Crystal record: HfZrW2Ag2 (Imma)

HfZrW2Ag2 was modelled from HfTaAg (P4/nmm) by replacing Ta by W, then replacing 50% of the Hf by Zr in an ordered pattern.

We optimised the atoms and lattice with plane-wave r2SCAN in our DFT code, keeping the symmetry. We then ran the hybrid HSE06 (our DFT code) on the result. For comparison we relaxed it with PBEsol (our DFT code).

Computing times, on virtual CPUs of a shared AMD EPYC server
Method | k-points | One run
r2SCAN (our DFT code) | 7×7×7 | 2.2 min on 1 CPU
r2SCAN (VASP) | 7×7×7 | not given
PBEsol (our DFT code) | 7×7×7 | 91 s on 1 CPU
r2SCAN+SOC (our DFT code) | 7×7×7 | 2.1 min on 4 CPUs
HSE06 (our DFT code) | 7×7×7 | 83 s on 16 CPUs
HISS (our DFT code) | 7×7×7 | 77 s on 16 CPUs
One run is the wall time to compute the 12-atom cell from scratch, at fixed geometry with those k-points, plus any analysis of its bands, orbitals and charges, which differs between methods.

HSE06 tends to make a metal's bands too wide and its moments too large, so a GGA is often nearer to measurement. The density of states is a broadened average over interpolated bands, and can be 20% or more from the value at the Fermi level itself.

The crystal is orthorhombic (Imma). Its primitive cell in POSCAR format:
HfZrW2Ag2
1.0
-3.3067 3.3067 0
-3.3071 -3.3071 0
3.3069 0.0002 9.9125
Ag Zr Hf W
4 2 2 4
Direct
0.2111 0.2111 0.9221
0.7105 0.7105 0.921
0.2889 0.7889 0.0779
0.7895 0.2895 0.079
0.876 0.876 0.252
0.624 0.124 0.748
0.3769 0.3769 0.2539
0.1231 0.6231 0.7461
0.0374 0.0374 0.5748
0.5372 0.5372 0.5744
0.4626 0.9626 0.4252
0.9628 0.4628 0.4256

At 0 K, PBEsol finds no imaginary vibration at the zone centre. Its r2SCAN energy of mixing from HfWAg and ZrWAg in the P4/nmm structure is +3 meV/atom.

Property | Method and value
Formation energy (eV/atom) | r2SCAN gives −0.014, PBEsol gives −0.043
Volume per atom (Å³) | r2SCAN gives 18.07, PBEsol gives 17.63
Bulk modulus (GPa) | PBEsol gives 173
Density of states within 0.4 eV of E_F (states/eV per atom) | r2SCAN gives 0.47, HSE06 gives 0.38, PBEsol gives 0.51
Shear modulus (GPa) | PBEsol gives 67
Debye temperature from elasticity (K) | PBEsol gives 287

It has no band gap in r2SCAN. It has none in HSE06 or HISS either.